La2NiSi6 (Amm2)

La2NiSi6 was built from La2PtSi6 (Amm2; itself made from Tb2PtGe6 by substitution) by replacing Pt by Ni.

The geometry is from PBEsol (VASP, 450 eV cutoff) under symmetry constraints. Values from the machine-learned potential PET-OMat-S follow a separate relaxation.

Computing times, on virtual CPUs of a shared server
Method | k-points | One run
PBEsol (VASP) | 8×7×8 | 5.3 min on 2 CPUs
PET-OMat-S | n/a | under 1 s on 1 CPU
One run is the wall time to compute the 9-atom cell from scratch, at fixed geometry with those k-points, plus any analysis of its bands, orbitals and charges, which differs between methods.

A machine-learned potential finds that this structure, once disturbed, distorts and gains at least 9 meV per atom. The density of states is a broadened average over interpolated bands, and can be 20% or more from the value at the Fermi level itself. The properties listed below are for a state with no moment on Ni. The k-mesh alone can make changes of about 3% in the density of states, so its trend here is hardly resolved.

The crystal is orthorhombic, Amm2 (No. 38), with a = 3.994 Å, b = 3.910 Å, c = 21.901 Å. Its sites are Si 2b (1/2, 0, 0.4988), 2b (1/2, 0, 0.3913), 2a (0, 0, 0.9981), 2a (0, 0, 0.8903), 2a (0, 0, 0.6610), 2a (0, 0, 0.2232); La 2b (1/2, 0, 0.7817), 2b (1/2, 0, 0.1100); Ni 2a (0, 0, 0.5526).

At 0 K, PET-OMat-S finds it unstable, with imaginary vibration at the zone centre (down to 154i cm⁻¹).

Property | PBEsol | PET-OMat-S
Formation energy (eV/atom) | −0.542 | −0.471
Volume per atom (Å³) | 19.00 | 19.59
Density of states at E_F (states/eV per atom) | 0.35 | n/a

It has no band gap in PBEsol, and the states at the Fermi level are mainly Si p and La d.